Relaxed structures: HfPtS2Se2

Sheets with different numbers of (100) layers were taken from layered HfPtS2Se2, stacked as in the bulk. Indices refer to the conventional cell of the ordered crystal (Pm). Each sheet stands free in vacuum, and its atoms and in-plane lattice relaxed.

HfPtS2Se2 (Pm), relaxed in r2SCAN+D3(BJ) (VASP):
{"group": "Pm", "cell": {"a": 5.955, "b": 3.653, "c": 6.014, "beta": 90.41}, "sites": [["Hf", "1b", 0.9735, 0.5, 0.4714], ["Pt", "1a", 0.0028, 0, 0.0154], ["S", "1a", 0.728, 0, 0.3305], ["S", "1b", 0.7903, 0.5, 0.8568], ["Se", "1a", 0.2422, 0, 0.6739], ["Se", "1b", 0.2633, 0.5, 0.152]]}

A sheet of HfPtS2Se2 (Pm), 1 layer, relaxed in r2SCAN+D3(BJ) (VASP):
6
Lattice="6.0259 0 0 0 3.6448 0 0 0 16.2866" pbc="T T F"
Se 5.105 1.822 6.534
Se 1.981 0 6.681
Pt 5.934 0 8.085
Hf 3.187 1.822 8.291
S 0.841 1.822 9.362
S 4.043 0 9.739

A sheet of HfPtS2Se2 (Pm), 2 layers, relaxed in r2SCAN+D3(BJ) (VASP):
12
Lattice="6.0216 0 0 0 3.6487 0 0 0 22.2078" pbc="T T F"
Se 5.078 1.824 6.492
Se 1.958 0 6.644
Pt 5.907 0 8.047
Hf 3.164 1.824 8.245
S 0.821 1.824 9.317
S 4.005 0 9.7
Se 5.081 1.824 12.513
Se 1.942 0 12.627
Pt 5.9 0 14.054
Hf 3.142 1.824 14.247
S 0.813 1.824 15.334
S 4.003 0 15.689
